Crystal record: Rb3GdF6 (Fm-3m)

The starting structure is Materials Project mp-1205532.

VASP relaxed the atoms and the lattice in PBE+U, with PBE PAW potentials (F, Rb_sv, Gd), a 520 eV cutoff, Gaussian smearing of 0.05 eV, U = 6 eV on Gd f and 4×4×4 k-points along the computed cell's own vectors. The spins are collinear and spin–orbit coupling is left out, so no moment has an orbital part. An atom's moment is the part within a sphere round it, so the atoms' moments needn't add up to the cell's. In a test, a search of spin orders like the one below ended with antiparallel spins for three in four known antiferromagnets, and with parallel ones for seven in eight ferromagnets.

Computing times, on virtual CPUs of a shared Intel Xeon server
Method | k-points | Work | Runs | Total CPU time
PBE+U (VASP) | 4×4×4 | 1 cell of 10 atoms, relaxed | 6 | 5.8 h
A total includes any relaxation, mostly from another method's geometry, and further runs for band edges, spin states, other properties or references, whose cells and meshes can differ.

A machine-learned potential finds that the relaxed structure, once disturbed, distorts and gains about 57 meV per atom or more. The PBE+U formation energy is against the pure elements, each relaxed by the same method. It includes the fitted corrections of Wang et al. (2021) that the Materials Project uses: −0.462 eV for each F. In a test on known compounds, such values lay typically 0.05 eV per atom from measured enthalpies, and over 0.18 in one case of ten. It doesn't show whether the crystal is stable against other compounds.

Property | Method and value
Net spin moment of the 10-atom cell | PBE+U gives 7.00 μB
Formation energy | PBE+U gives −3.506 eV/atom
Volume | PBE+U gives 23.52 Å³ per atom

In PBE+U the state given has parallel spins, and a gap at the computed k-points. Its spins started with sizes of 7 μB on Gd. The crystal was first relaxed from a start with parallel spins, and two other patterns of signs were then tried at that geometry. The first state is the one given. The nearest other had antiparallel spins that cancel, and lay within 1 meV per atom of Gd of it, above or below. So small a difference leaves the true order open. The relaxation kept the symmetry of the atoms and their starting spins. Any distortions of under 0.02 Å were then averaged out.

The crystal is cubic (Fm-3m). Its 10-atom cell in extended XYZ format, in Å:
10
Lattice="0 4.8996 4.8996 4.8996 0 4.8996 4.8996 4.8996 0" pbc="T T T"
F 2.225 4.9 4.9
F 7.574 4.9 4.9
F 4.9 2.225 4.9
F 4.9 7.574 4.9
F 4.9 4.9 2.225
F 4.9 4.9 7.574
Rb 2.45 2.45 2.45
Rb 7.349 7.349 7.349
Rb 4.9 4.9 4.9
Gd 0 0 0

Spin moments in μB, in the same order of atoms:
PBE+U: −0.01 −0.01 −0.01 −0.01 −0.01 −0.01 0.00 0.00 0.00 6.83